Relaxed structures: BiInSe3

Sheets with different numbers of (0001) layers were taken from layered BiInSe3, stacked as in the bulk. Each sheet stands free in vacuum, and its atoms and in-plane lattice relaxed.

BiInSe3 (R3m), relaxed in PBE+D3(BJ) (GPAW):
{"group": "R3m", "cell": {"a": 4.053, "c": 27.932}, "sites": [["Bi", "3a", 0, 0, 0.3993], ["In", "3a", 0, 0, 0.5985], ["Se", "3a", 0, 0, 0.2178], ["Se", "3a", 0, 0, 0.7899], ["Se", "3a", 0, 0, 0.9945]]}
